Relaxed structures: MgGeN2

In MgGeN2, one N atom in 16 (site 2 of 2) was replaced by C or O. All runs used one cell of 32 atoms, in which the atoms and the lattice relaxed.

C substituting for N (site 2 of 2) in MgGeN2 (Pna21), 1 in 16, spin-polarized, relaxed in LDA (GPAW):
32
Lattice="-5.459 0.0187 -5.1822 5.4586 -0.0223 -5.1818 0.0244 -6.5947 -5.1843" pbc="T T T"
N 0.386 -5.893 -13.64
Mg -0.433 -4.114 -12.979
N -3.262 -5.65 -10.913
N -0.52 -4.248 -10.9
N 2.213 -5.67 -10.834
Ge -2.321 -4.116 -10.376
Mg 0.446 -2.487 -10.362
Ge 0.418 -5.762 -10.326
Ge 3.146 -4.126 -10.332
N 0.362 -5.891 -8.464
C -2.402 -3.995 -8.478
N 3.078 -4.017 -8.471
N 0.525 -2.369 -8.279
N -2.178 -0.911 -8.26
Mg 2.299 -5.787 -7.799
Ge 2.327 -2.483 -7.762
Mg -3.145 -5.844 -7.709
Mg -0.391 -4.154 -7.706
Ge -3.141 -2.428 -7.705
Ge -0.396 -0.834 -7.726
N 2.401 -2.589 -5.914
N -0.323 -0.715 -5.866
N 5.109 -0.727 -5.865
N -3.068 -2.555 -5.837
N -0.511 -4.233 -5.642
Mg 0.483 -2.474 -5.163
Mg -2.269 -0.788 -5.183
Mg 3.183 -0.841 -5.159
Ge 0.433 -5.773 -5.141
N 0.534 -2.333 -3.079
N -2.187 -0.942 -3.111
Ge -0.414 -0.822 -2.547

O substituting for N (site 2 of 2) in MgGeN2 (Pna21), 1 in 16, relaxed in LDA (GPAW):
32
Lattice="-5.4868 -0.012 -5.17 5.4954 -0.0138 -5.179 0.0054 -6.5915 -5.1909" pbc="T T T"
N 0.363 -5.897 -13.642
Mg -0.444 -4.132 -12.957
N -3.297 -5.69 -10.886
N 2.216 -5.664 -10.857
N -0.517 -4.248 -10.872
Ge -2.318 -4.18 -10.397
Ge 0.423 -5.777 -10.328
Ge 3.163 -4.142 -10.309
Mg 0.462 -2.493 -10.341
N 0.338 -5.879 -8.465
O -2.372 -4.058 -8.432
N 3.093 -4.021 -8.448
N 0.534 -2.375 -8.261
N -2.186 -0.963 -8.265
Mg -3.207 -5.796 -7.756
Mg 2.284 -5.793 -7.801
Mg -0.443 -4.122 -7.756
Ge 2.337 -2.477 -7.742
Ge -3.166 -2.44 -7.675
Ge -0.396 -0.841 -7.721
N 2.413 -2.607 -5.866
N -0.326 -0.721 -5.858
N 5.148 -0.726 -5.866
N -3.084 -2.576 -5.816
N -0.548 -4.235 -5.683
Ge 0.402 -5.767 -5.159
Mg 0.474 -2.491 -5.177
Mg -2.265 -0.815 -5.155
Mg 3.211 -0.837 -5.18
N 0.55 -2.354 -3.092
N -2.208 -0.931 -3.081
Ge -0.416 -0.827 -2.551
